Relaxed structures: VNiSi

In VNiSi, every V atom was replaced by Ti, Nb or Mo. Each began in the structure of VNiSi, and the atoms and the lattice relaxed within its symmetry.

TiNiSi (F-43m), held on the lattice of VNiSi, spin-polarized, relaxed in PBEsol (Quantum ESPRESSO):
{"group": "F-43m", "cell": {"a": 5.42}, "sites": [["Ni", "4a", 0, 0, 0], ["Si", "4c", 0.25, 0.25, 0.25], ["Ti", "4d", 0.25, 0.25, 0.75]]}
